Monoclinic HfTi2PtS8 from first principles

This crystal was modelled from HfSn2PtS8 (C2/m; itself made from SnS2 by substitution) by replacing Sn by Ti.

Method
The geometry is from PBEsol (our DFT code, 420 eV cutoff) under symmetry constraints. Values from the hybrid HSE06 (our DFT code), the machine-learned potential SevenNet-0 and r2SCAN (our DFT code) follow a separate relaxation.

Computing times, on virtual CPUs of a shared AMD EPYC server
Method | k-points | One run
PBEsol (our DFT code) | 5×5×5 | 53 s on 1 CPU
r2SCAN (our DFT code) | 5×5×5 | 56 s on 1 CPU
MVS (VASP) | 5×5×5 | not given
HSE06 (our DFT code) | 5×5×5 | 95 s on 6 CPUs
SevenNet-0 | n/a | under 1 s on 1 CPU
PBEsol+DMFT (w2dynamics) | 6×6×6 | not given
One run is the wall time to compute the 12-atom cell from scratch, at fixed geometry with those k-points, plus any analysis of its bands, orbitals and charges, which differs between methods. DMFT's k-points and times are for primitive cells, which can have fewer atoms, and one run covers its bands and all the iterations of its loop.

Spin-orbit coupling is left out of the properties listed below, though the crystal holds Pt. The formation energy's elemental references include the S8 molecule.

Structure
The crystal is monoclinic, C2/m (No. 12), with a = 11.867 Å, b = 6.843 Å, c = 6.934 Å, β = 124.1°. Its sites are S 4i (0.2555, 0, 0.258), 8j (0.0029, 0.244, 0.265), 4i (0.2456, 0, 0.741); Ti 4f (1/4, 1/4, 1/2); Hf 2b (0, 1/2, 0); Pt 2d (0, 1/2, 1/2). Hf has 6 S at 2.50 to 2.52 Å; Ti has 6 S at 2.41 to 2.43 Å; Pt has 6 S at 2.40 to 2.41 Å.

Properties
Property | PBEsol | HSE06 | SevenNet-0 | r2SCAN
Band gap (eV) | 0.06 | 1.07 | n/a | 0.45
Formation energy (eV/atom) | −1.109 | −1.212 | −1.066 | −1.261
Volume per atom (Å³) | 19.43 | 20.52 | 20.53 | 20.53
Bulk modulus (GPa) | 46 | n/a | 37 | 49
Harmonic-mean electron mass (m_e) | n/a | n/a | n/a | 0.466
Harmonic-mean hole mass (m_e) | n/a | 0.47 | n/a | 0.59
Shear modulus (GPa) | 27 | n/a | 17 | 30
Debye temperature from elasticity (K) | 280 | n/a | 227 | 299
Highest TO phonon at Γ (cm⁻¹) | 346 | n/a | 315 | 353

Dynamical mean-field theory (PBEsol+DMFT in w2dynamics; U = 3.7 eV and J = 0.57 eV on Ti d; a static U of 3 eV on S p) describes the paramagnet at 600 K. Such results depend on U and J, and a gap is typically 0.6 eV off. The paramagnet is an insulator, whose states are 4% Ti d just below the gap and 67% just above. It has a gap of about 0.4 eV and no large unscreened d moment.

Stability
At 0 K, PBEsol finds it unstable, with imaginary vibration at the zone centre (down to 165i cm⁻¹).